Relaxed structures: Ni2GaAl

In Ni2GaAl, every Al atom was replaced by Si, Zn or Ge. Each began in the structure of Ni2GaAl, and the atoms and the lattice relaxed within its symmetry.

Ni2GaAl (P63/mmc), relaxed in vdW-DF2 (VASP):
{"group": "P6_3/mmc", "cell": {"a": 4.09, "c": 7.739}, "sites": [["Al", "2c", "1/3", "2/3", 0.25], ["Ga", "2a", 0, 0, 0], ["Ni", "4f", "1/3", "2/3", 0.5877]]}

Ni2GaSi (P63/mmc), relaxed in PBEsol (our DFT code):
{"group": "P6_3/mmc", "cell": {"a": 3.975, "c": 7.062}, "sites": [["Ga", "2a", 0, 0, 0], ["Ni", "4f", "1/3", "2/3", 0.5811], ["Si", "2c", "1/3", "2/3", 0.25]]}

Ni2GaSi (P63/mmc), relaxed in vdW-DF2 (VASP):
{"group": "P6_3/mmc", "cell": {"a": 4.156, "c": 7.381}, "sites": [["Ga", "2a", 0, 0, 0], ["Ni", "4f", "1/3", "2/3", 0.581], ["Si", "2c", "1/3", "2/3", 0.25]]}

Ni2GaZn (P63/mmc), relaxed in PBEsol (our DFT code):
{"group": "P6_3/mmc", "cell": {"a": 3.982, "c": 7.329}, "sites": [["Ga", "2a", 0, 0, 0], ["Ni", "4f", "1/3", "2/3", 0.5829], ["Zn", "2c", "1/3", "2/3", 0.25]]}

Ni2GaZn (P63/mmc), relaxed in vdW-DF2 (VASP):
{"group": "P6_3/mmc", "cell": {"a": 4.164, "c": 7.737}, "sites": [["Ga", "2a", 0, 0, 0], ["Ni", "4f", "1/3", "2/3", 0.5806], ["Zn", "2c", "1/3", "2/3", 0.25]]}

Ni2GaGe (P63/mmc), relaxed in PBEsol (our DFT code):
{"group": "P6_3/mmc", "cell": {"a": 4.005, "c": 7.349}, "sites": [["Ga", "2a", 0, 0, 0], ["Ge", "2c", "1/3", "2/3", 0.25], ["Ni", "4f", "1/3", "2/3", 0.5835]]}

Ni2GaSi (P63/mmc), held on the lattice of Ni2GaAl, relaxed in r2SCAN (our DFT code):
{"group": "P6_3/mmc", "cell": {"a": 3.962, "c": 7.453}, "sites": [["Ga", "2a", 0, 0, 0], ["Ni", "4f", "1/3", "2/3", 0.5867], ["Si", "2c", "1/3", "2/3", 0.25]]}

Ni2GaSi (P63/mmc), held on the lattice of Ni2GaAl, relaxed in PBEsol (our DFT code):
{"group": "P6_3/mmc", "cell": {"a": 3.957, "c": 7.434}, "sites": [["Ga", "2a", 0, 0, 0], ["Ni", "4f", "1/3", "2/3", 0.5866], ["Si", "2c", "1/3", "2/3", 0.25]]}

Ni2GaSi (P63/mmc), held on the lattice of Ni2GaAl, relaxed in vdW-DF2 (VASP):
{"group": "P6_3/mmc", "cell": {"a": 4.09, "c": 7.74}, "sites": [["Ga", "2a", 0, 0, 0], ["Ni", "4f", "1/3", "2/3", 0.5896], ["Si", "2c", "1/3", "2/3", 0.25]]}
